Trigonal HfW2C3 from first principles

HfW2C3 was derived from HfNb2C3 (P-3m1) by replacing Nb by W.

We optimised the atoms and lattice with plane-wave r2SCAN in our DFT code, keeping the symmetry. For comparison we relaxed it with PBEsol (our DFT code).

Computing times, on virtual CPUs of a shared AMD EPYC server
Method | k-points | One run
r2SCAN (our DFT code) | 12×12×5 | 33 s on 1 CPU
PBEsol (our DFT code) | 12×12×5 | 24 s on 1 CPU
LAK (VASP) | 12×12×5 | not given
HSE06 (our DFT code) | 10×10×4 | 54 s on 2 CPUs
HISS+SOC (our DFT code) | 10×10×4 | 2.3 min on 8 CPUs
One run is the wall time to compute the 6-atom cell from scratch, at fixed geometry with those k-points, plus any analysis of its bands, orbitals and charges, which differs between methods.

A machine-learned potential finds that this structure, once disturbed, distorts and gains at least 7 meV per atom. The formation energy's elemental references include diamond-cubic C. The plasma energy is the unscreened one, from the bands' slopes on the Fermi surface, which was sampled on a fine grid of its own, and not on the k-mesh. It is not the plasmon's energy, which is shifted by transitions between bands. Among metals that have been measured, Drude fits to optical data mostly come within 10% of such values for simple and noble metals. They are up to about 40% lower for transition metals and their compounds, and lower still for strongly correlated ones. The mean over directions is a root mean square. Spin-orbit coupling can matter with Hf and W: in tests on metals with 5d elements, it lowered the plasma energy by 5% typically and 17% at most. The product ρλ of resistivity and mean free path follows from the Fermi surface alone, which was sampled on a fine grid of its own, and not on the k-mesh. It assumes one mean free path λ for all electrons, and gives neither ρ nor λ by itself. The smaller it is, the less resistivity a thin film's or wire's surfaces add. As a guide to real films it is rough: among metals that have been measured, fits to resistivity against thickness match it for some, and are larger for most, at times tenfold. The mean over directions is a harmonic one. Spin-orbit coupling can matter with Hf and W: in tests on W and Pt, it raised ρλ by 10 to 25%.

data_HfW2C3
_symmetry_space_group_name_H-M 'P-3m1'
_symmetry_Int_Tables_number 164
_cell_length_a 3.136
_cell_length_b 3.136
_cell_length_c 7.721
_cell_angle_alpha 90
_cell_angle_beta 90
_cell_angle_gamma 120
loop_
_atom_site_label
_atom_site_fract_x
_atom_site_fract_y
_atom_site_fract_z
C1 0 0 0.5
C2 0.6667 0.3333 0.1787
W1 0.3333 0.6667 0.3379
Hf1 0 0 0

At 0 K, PBEsol finds no imaginary vibration at the zone centre, though the machine-learned potential SevenNet-l3i5 finds it unstable, with imaginary vibration in a supercell of 24 atoms (down to 45i cm⁻¹).

Formation energy (eV/atom): r2SCAN gives −0.268, PBEsol gives −0.262
Volume per atom (Å³): r2SCAN gives 10.96, PBEsol gives 10.79
Drude plasma energy (mean over directions), in eV: r2SCAN gives 5.69, PBEsol gives 5.75
Resistivity times mean free path, ρλ (mean over directions), in 10⁻¹⁶ Ω m²: r2SCAN gives 9.02, PBEsol gives 8.81

It has no band gap in r2SCAN, and the states at the Fermi level are mainly W d. It has none in HSE06 or HISS+SOC either.